Relaxed structures: CdTe

One point defect at a time was put into CdTe: Cd vacancy; Te vacancy; O interstitial. The perfect cell has 36 atoms. Its lattice was held, and the atoms relaxed.

A neutral Cd vacancy in CdTe (P63mc), 36-atom cell, spin-polarized, relaxed in PBEsol (VASP):
{"group": "R3m", "cell": {"a": 13.767, "c": 22.576}, "sites": [["Cd", "3a", 0, 0, 0.223], ["Cd", "3a", 0, 0, 0.5552], ["Cd", "9b", 0.2113, 0.1056, 0.0547], ["Cd", "9b", 0.2209, 0.4419, 0.0545], ["Cd", "9b", 0.2214, 0.1107, 0.7276], ["Cd", "18c", 0.008, 0.3373, 0.5543], ["Te", "3a", 0, 0, 0.0003], ["Te", "3a", 0, 0, 0.3477], ["Te", "3a", 0, 0, 0.6804], ["Te", "9b", 0.2011, 0.1006, 0.8513], ["Te", "9b", 0.2217, 0.4433, 0.1802], ["Te", "9b", 0.222, 0.4439, 0.8468], ["Te", "18c", 0.0011, 0.3359, 0.3472]]}

A neutral Te vacancy in CdTe (P63mc), 36-atom cell, relaxed in PBEsol (VASP):
35
Lattice="0 7.9482 7.5253 -6.8833 3.9741 -7.5253 -6.8833 -3.9741 7.5253" pbc="T T T"
Te -9.172 2.646 -4.692
Te -4.621 2.646 -4.692
Te -9.163 5.319 -1.189
Te -4.63 5.319 -1.189
Te -6.897 1.327 -0.957
Te -6.897 9.276 -0.921
Te -11.593 1.384 -0.767
Te -2.2 1.384 -0.767
Cd -6.897 6.532 -0.062
Cd -9.184 2.707 -0.03
Cd -4.61 2.707 -0.03
Te -6.897 -1.285 2.838
Te -9.302 2.581 2.817
Te -4.491 2.581 2.817
Te -6.897 6.557 2.759
Te -11.4 6.733 2.752
Te -2.393 6.733 2.752
Cd -11.952 1.431 3.425
Cd -1.841 1.431 3.425
Cd -9.199 5.234 3.736
Cd -4.594 5.234 3.736
Cd -6.897 9.201 3.74
Cd -6.897 1.339 3.926
Te -9.169 5.274 6.556
Te -4.625 5.274 6.556
Te -6.897 0.999 6.771
Cd -9.133 2.576 7.382
Cd -4.661 2.576 7.382
Cd -11.435 6.622 7.528
Cd -6.897 6.629 7.533
Cd -2.359 6.622 7.528
Cd -6.897 -1.804 8.601
Cd -6.897 1.976 11.44
Cd -9.173 5.393 11.43
Cd -4.62 5.393 11.43

A neutral O interstitial in CdTe (P63mc), 36-atom cell, relaxed in PBEsol (VASP):
37
Lattice="0 7.9482 7.5253 -6.8833 3.9741 -7.5253 -6.8833 -3.9741 7.5253" pbc="T T T"
Te -9.082 2.767 -4.66
Te -6.864 6.593 -4.725
Te -11.555 1.317 -0.966
Te -6.906 1.311 -0.997
Te -2.397 1.297 -1
Te -4.664 5.224 -1
Te -9.303 5.239 -0.862
Te -7.235 9.07 -0.762
Cd -9.215 2.557 -0.008
Cd -4.642 2.619 0.049
Cd -6.943 6.422 0.089
Te -6.943 -1.328 2.808
Te -9.21 2.599 2.808
Te -2.311 6.656 2.801
Te -4.603 2.641 2.862
Te -6.734 6.648 2.866
Te -11.038 6.874 2.909
Cd -11.49 1.155 3.699
Cd -6.732 9.36 3.701
Cd -6.909 1.31 3.768
Cd -2.278 1.406 3.847
Cd -8.902 5.193 3.785
Cd -4.51 5.272 3.847
O -12.242 6.179 4.286
Te -6.981 1.268 6.602
Te -9.226 5.231 6.559
Cd -11.731 6.474 6.559
Te -4.703 5.221 6.663
Cd -6.999 -1.395 7.518
Cd -9.296 2.584 7.518
Cd -6.982 6.638 7.517
Cd -4.746 2.559 7.643
Cd -2.499 6.672 7.614
Te -11.472 6.624 9.966
Cd -9.334 5.368 11.225
Cd -4.542 5.59 11.31
Cd -7.23 1.124 11.502
